Relaxed structures: Pt2SSe3

Sheets with different numbers of layers were taken from layered Pt2SSe3, stacked as in the bulk. Each sheet stands free in vacuum, and its atoms and in-plane lattice relaxed.

Pt2SSe3 (Cm), relaxed in r2SCAN+D3(BJ):
{"group": "Cm", "cell": {"a": 12.253, "b": 3.681, "c": 12.313, "beta": 117.51}, "sites": [["Pt", "2a", 0.0055, 0, 0.0015], ["Pt", "2a", 0.2467, 0.5, 0.252], ["Pt", "2a", 0.2553, 0, 0.7459], ["Pt", "2a", 0.4965, 0, 0.4965], ["S", "2a", 0.1452, 0.5, 0.0316], ["S", "2a", 0.3848, 0, 0.2761], ["Se", "2a", 0.1004, 0, 0.2296], ["Se", "2a", 0.1087, 0.5, 0.7253], ["Se", "2a", 0.1434, 0, 0.5151], ["Se", "2a", 0.3517, 0.5, 0.4805], ["Se", "2a", 0.3577, 0, 0.9749], ["Se", "2a", 0.4042, 0.5, 0.7709]]}

Pt2SSe3 (Cm), relaxed in rVV10:
{"group": "Cm", "cell": {"a": 12.198, "b": 3.774, "c": 12.244, "beta": 115.39}, "sites": [["Pt", "2a", 0.0033, 0.5, 0.5042], ["Pt", "2a", 0.2459, 0.5, 0.2527], ["Pt", "2a", 0.252, 0, 0.7494], ["Pt", "2a", 0.4947, 0.5, 0.9981], ["S", "2a", 0.1118, 0.5, 0.7266], ["S", "2a", 0.3537, 0, 0.9717], ["Se", "2a", 0.0956, 0, 0.2307], ["Se", "2a", 0.1442, 0.5, 0.0211], ["Se", "2a", 0.1503, 0, 0.5191], ["Se", "2a", 0.3538, 0.5, 0.4857], ["Se", "2a", 0.3952, 0, 0.273], ["Se", "2a", 0.3995, 0.5, 0.7678]]}

A sheet of Pt2SSe3 (Cm), 1 layer, relaxed in r2SCAN+D3(BJ):
12
Lattice="3.6443 0 0 0 12.6244 0 0 0 15.7519" pbc="T T F"
Se 1.822 7.354 6.48
Se 0 10.523 6.47
Se 1.822 1.063 6.602
Se 0 4.207 6.613
Pt 1.822 9.469 7.802
Pt 0 6.357 7.868
Pt 0 12.58 7.887
Pt 1.822 3.156 7.958
S 0 8.46 9.023
S 1.822 11.513 9.057
Se 1.822 5.323 9.248
Se 0 2.055 9.284

A sheet of Pt2SSe3 (Cm), 1 layer, relaxed in rVV10:
12
Lattice="3.7153 0 0 0 12.8708 0 0 0 15.7519" pbc="T T F"
Se 0 10.727 6.439
Se 1.858 7.498 6.45
Se 1.858 1.084 6.581
Se 0 4.29 6.593
Pt 1.858 9.653 7.798
Pt 0 6.484 7.87
Pt 0 12.823 7.888
Pt 1.858 3.218 7.965
S 0 8.626 9.039
S 1.858 11.735 9.074
Se 0 2.093 9.316
Se 1.858 5.43 9.279

A sheet of Pt2SSe3 (Cm), 2 layers, relaxed in r2SCAN+D3(BJ):
24
Lattice="3.6589 0 0 0 12.6703 0 0 0 20.9058" pbc="T T F"
Se 1.829 7.383 6.376
Se 0 10.542 6.368
Se 1.829 1.048 6.491
Se 0 4.224 6.499
Pt 1.829 9.496 7.704
Pt 1.829 3.159 7.839
Pt 0 6.377 7.761
Pt 0 12.613 7.778
S 0 8.486 8.911
S 1.829 11.55 8.942
Se 0 2.052 9.143
Se 1.829 5.33 9.109
Se 1.829 7.435 11.74
Se 0 4.231 11.763
Se 1.829 1.062 11.907
Se 0 10.599 11.882
Pt 0 6.366 13.047
Pt 1.829 3.232 13.129
Pt 1.829 9.488 13.149
Pt 0 0.019 13.236
S 1.829 5.35 14.269
S 0 8.41 14.31
Se 0 2.202 14.516
Se 1.829 11.586 14.56

A sheet of Pt2SSe3 (Cm), 2 layers, relaxed in rVV10:
24
Lattice="3.7383 0 0 0 12.9468 0 0 0 20.9058" pbc="T T F"
Se 1.869 7.558 6.387
Se 0 10.77 6.39
Se 1.869 1.064 6.506
Se 0 4.326 6.503
Pt 0 6.524 7.795
Pt 1.869 9.707 7.753
Pt 0 12.888 7.823
Pt 1.869 3.232 7.867
S 0 8.671 8.976
S 1.869 11.807 9.009
Se 0 2.106 9.199
Se 1.869 5.449 9.162
Se 0 4.321 11.71
Se 1.869 7.588 11.678
Se 1.869 1.087 11.849
Se 0 10.825 11.814
Pt 0 6.502 13.012
Pt 1.869 3.299 13.101
Pt 1.869 9.692 13.104
Pt 0 0.014 13.197
S 1.869 5.464 14.254
S 0 8.594 14.285
Se 0 2.242 14.511
Se 1.869 11.833 14.544
